Relaxed structures: Mn5Fe3

One point defect at a time was put into Mn5Fe3: Mn vacancy (next to 4 Fe and 8 Mn); Fe vacancy (next to 2 Fe and 10 Mn). The perfect cell has 32 atoms. Its lattice was held, and the atoms relaxed.

A neutral Fe vacancy (next to 2 Fe and 10 Mn) in Mn5Fe3 (I4/mmm), 32-atom cell, spin-polarized, relaxed in PBEsol (VASP) (doubtful):
{"group": "Fmmm", "cell": {"a": 9.713, "b": 9.713, "c": 13.767}, "sites": [["Fe", "4b", 0, 0, 0.5], ["Fe", "8d", 0.25, 0, 0.25], ["Fe", "8e", 0.25, 0.25, 0], ["Fe", "8f", 0.25, 0.25, 0.25], ["Fe", "8h", 0, 0.2472, 0], ["Fe", "8i", 0, 0, 0.2498], ["Mn", "8c", 0, 0.25, 0.25], ["Mn", "8g", 0.2443, 0, 0], ["Mn", "32p", 0.1234, 0.1239, 0.1238], ["Mn", "32p", 0.1244, 0.1241, 0.3756]]}
